Cd2CoSn (P63/mmc)

This crystal was derived from Mg2CoSn (P63/mmc) by replacing Mg by Cd.

Method
VASP relaxed the cell in PBEsol, with PBE PAW potentials (Co, Cd, Sn_d), a 450 eV cutoff, Gaussian smearing of 0.1 eV. A copy was also relaxed with the machine-learned potential SevenNet-l3i5 and r2SCAN (VASP).

Computing times, on virtual CPUs of a shared Intel Xeon server
Method | k-points | One run
PBEsol (VASP) | 10×10×5 | 1.9 min on 1 CPU
r2SCAN (VASP) | 10×10×5 | 2 min on 6 CPUs
MS-PBEl (VASP) | 10×10×5 | 5.2 min on 2 CPUs
SevenNet-l3i5 | n/a | under 1 s on 1 CPU
One run is the wall time to compute the 8-atom cell from scratch, at fixed geometry with those k-points, plus any analysis of its bands, orbitals and charges, which differs between methods.

The properties listed below are for a state with no moment on Co. The density of states is a broadened average over interpolated bands, and can be 20% or more from the value at the Fermi level itself.

Properties
Property | Method and value
Formation energy (eV/atom) | PBEsol gives 0.043, SevenNet-l3i5 gives 0.107, r2SCAN gives 0.157
Volume per atom (Å³) | PBEsol gives 18.35, SevenNet-l3i5 gives 18.95, r2SCAN gives 18.81
Bulk modulus (GPa) | SevenNet-l3i5 gives 77
Density of states at E_F (states/eV per atom) | PBEsol gives 0.36, r2SCAN gives 0.34

It has no band gap in PBEsol, and the states at the Fermi level are mainly Co d.

Stability
At 0 K, SevenNet-l3i5 finds a vibration that is very soft or unstable. In PBEsol it is unstable against its elements.

Structure
{"space_group": "P63/mmc (No. 194)", "abc_angstrom": [4.398, 4.398, 8.762], "angles": [90, 90, 120], "sites": [["Cd", "4f", 0.6667, 0.3333, 0.0694], ["Co", "2c", 0.3333, 0.6667, 0.25], ["Sn", "2b", 0, 0, 0.25]]}